RuNiAgAl (F-43m)

This crystal was derived from RuRhAgAl (F-43m; itself made from RuNiAl2 by substitution) by replacing Rh by Ni.

Structure relaxed by PBE in the program VASP. Relaxed separately: the machine-learned potential SevenNet-0.

Computing times, on virtual CPUs of a shared server
Method | k-points | One run
PBE (VASP) | 10×10×10 | 22 s on 1 CPU
r2SCAN (VASP) | 10×10×10 | 2.6 min on 2 CPUs
SevenNet-0 | n/a | under 1 s on 1 CPU
One run is the wall time to compute the 4-atom cell from scratch, at fixed geometry with those k-points, plus any analysis of its bands, orbitals and charges, which differs between methods.

The properties listed below are for a state with no moment on Ni. The plasma energy is the unscreened one, from the bands' slopes on the Fermi surface, which was sampled on a fine grid of its own, and not on the k-mesh. It is not the plasmon's energy, which is shifted by transitions between bands. Among metals that have been measured, Drude fits to optical data mostly come within 10% of such values for simple and noble metals. They are up to about 40% lower for transition metals and their compounds, and lower still for strongly correlated ones. The product ρλ of resistivity and mean free path follows from the Fermi surface alone, which was sampled on a fine grid of its own, and not on the k-mesh. It assumes one mean free path λ for all electrons, and gives neither ρ nor λ by itself. The smaller it is, the less resistivity a thin film's or wire's surfaces add. As a guide to real films it is rough: among metals that have been measured, fits to resistivity against thickness match it for some, and are larger for most, at times tenfold.

The crystal is cubic (F-43m). Its primitive cell in fractional coordinates:
a, b, c = 4.305, 4.305, 4.305 Å; α, β, γ = 60°, 60°, 60°
Al 0.25 0.25 0.25
Ru 0.5 0.5 0.5
Ni 0 0 0
Ag 0.75 0.75 0.75

Property | PBE | SevenNet-0
Formation energy (eV/atom) | 0.022 | 0.012
Volume per atom (Å³) | 14.11 | 14.22
Drude plasma energy (mean over directions), in eV | 4.18 | n/a
Resistivity times mean free path, ρλ (mean over directions), in 10⁻¹⁶ Ω m² | 8.32 | n/a

It has no band gap in PBE, and the states at the Fermi level are mainly Ru d and Ni d.

At 0 K, PBE finds no imaginary vibration at the zone centre, though SevenNet-0 finds it unstable, with imaginary vibration in a supercell of 32 atoms (down to 42i cm⁻¹). In PBE it is unstable against its elements.